Relaxed structures: Fe4RhPt

One point defect at a time was put into Fe4RhPt: Fe-on-Rh antisite; Fe-on-Pt antisite; O interstitial. The perfect cell has 24 atoms. Its lattice was held, and the atoms relaxed.

Fe4RhPt (F-43m), spin-polarized, relaxed in r2SCAN:
{"group": "F-43m", "cell": {"a": 6.749}, "sites": [["Fe", "16e", 0.1253, 0.1253, 0.3747], ["Pt", "4d", 0.25, 0.25, 0.75], ["Rh", "4a", 0, 0, 0]]}

Fe4RhPt (F-43m), spin-polarized, relaxed in PBEsol:
{"group": "F-43m", "cell": {"a": 6.61}, "sites": [["Fe", "16e", 0.1251, 0.1251, 0.3749], ["Pt", "4d", 0.25, 0.25, 0.75], ["Rh", "4a", 0, 0, 0]]}

A neutral Fe-on-Rh antisite in Fe4RhPt (F-43m), 24-atom cell, spin-polarized, relaxed in r2SCAN:
{"group": "P-43m", "cell": {"a": 6.749}, "sites": [["Fe", "1a", 0, 0, 0], ["Fe", "4e", 0.375, 0.375, 0.375], ["Fe", "12i", 0.1264, 0.1264, 0.3755], ["Pt", "4e", 0.2436, 0.2436, 0.7564], ["Rh", "3c", 0, 0.5, 0.5]]}

A neutral Fe-on-Rh antisite in Fe4RhPt (F-43m), 24-atom cell, spin-polarized, relaxed in PBEsol:
{"group": "P-43m", "cell": {"a": 6.61}, "sites": [["Fe", "1a", 0, 0, 0], ["Fe", "4e", 0.3753, 0.3753, 0.3753], ["Fe", "12i", 0.1251, 0.1251, 0.3737], ["Pt", "4e", 0.2485, 0.2485, 0.7515], ["Rh", "3c", 0, 0.5, 0.5]]}

A neutral Fe-on-Pt antisite in Fe4RhPt (F-43m), 24-atom cell, spin-polarized, relaxed in r2SCAN:
{"group": "P-43m", "cell": {"a": 6.749}, "sites": [["Fe", "1a", 0, 0, 0], ["Fe", "4e", 0.3764, 0.3764, 0.6236], ["Fe", "12i", 0.1264, 0.1264, 0.6236], ["Pt", "3c", 0, 0.5, 0.5], ["Rh", "4e", 0.2396, 0.2396, 0.2396]]}

A neutral Fe-on-Pt antisite in Fe4RhPt (F-43m), 24-atom cell, spin-polarized, relaxed in PBEsol:
{"group": "P-43m", "cell": {"a": 6.61}, "sites": [["Fe", "1a", 0, 0, 0], ["Fe", "4e", 0.3753, 0.3753, 0.6247], ["Fe", "12i", 0.1243, 0.1243, 0.6268], ["Pt", "3c", 0, 0.5, 0.5], ["Rh", "4e", 0.2484, 0.2484, 0.2484]]}

A neutral O interstitial in Fe4RhPt (F-43m), 24-atom cell, spin-polarized, relaxed in r2SCAN:
25
Lattice="6.7489 0 0 0 -6.7489 0 0 0 -6.7489" pbc="T T T"
Rh 0.073 -6.701 -6.701
Fe 0.822 -4.246 -5.955
Fe 2.515 -5.905 -5.905
Fe 5.959 -2.488 -5.908
Fe 4.236 -0.763 -5.827
Pt 5.099 -5.081 -5.081
Pt 1.687 -1.666 -5.095
Fe 4.09 -2.65 -4.474
Fe 2.435 -4.264 -4.264
Fe 0.822 -5.955 -4.246
Fe 5.879 -0.904 -4.131
Rh 0.196 -3.423 -3.423
Rh 3.371 -0.042 -3.382
O 4.965 -2.836 -2.836
Fe 4.09 -4.474 -2.65
Fe 5.959 -5.908 -2.488
Fe 2.577 -2.54 -2.54
Fe 0.91 -0.843 -2.523
Pt 1.687 -5.095 -1.666
Pt 5.106 -1.399 -1.399
Fe 5.879 -4.131 -0.904
Fe 4.236 -5.827 -0.763
Fe 0.91 -2.523 -0.843
Fe 2.564 -0.825 -0.825
Rh 3.371 -3.382 -0.042

A neutral O interstitial in Fe4RhPt (F-43m), 24-atom cell, spin-polarized, relaxed in PBEsol:
25
Lattice="6.6101 0 0 0 -6.6101 0 0 0 -6.6101" pbc="T T T"
Rh 0.041 -6.55 -6.55
Fe 2.475 -5.784 -5.784
Fe 0.84 -4.145 -5.821
Fe 5.804 -2.474 -5.768
Fe 4.119 -0.785 -5.739
Pt 4.961 -4.973 -4.973
Pt 1.66 -1.635 -4.986
Fe 4.024 -2.507 -4.286
Fe 2.459 -4.179 -4.179
Fe 0.84 -5.821 -4.145
Fe 5.771 -0.825 -4.115
Rh 0.227 -3.403 -3.403
Rh 3.301 -0.038 -3.294
O 5.014 -2.837 -2.837
Fe 5.804 -5.768 -2.474
Fe 4.024 -4.286 -2.507
Fe 2.475 -2.481 -2.481
Fe 0.831 -0.83 -2.469
Pt 1.66 -4.986 -1.635
Pt 4.987 -1.411 -1.411
Fe 4.119 -5.739 -0.785
Fe 5.771 -4.115 -0.825
Fe 0.831 -2.469 -0.83
Fe 2.468 -0.811 -0.811
Rh 3.301 -3.294 -0.038
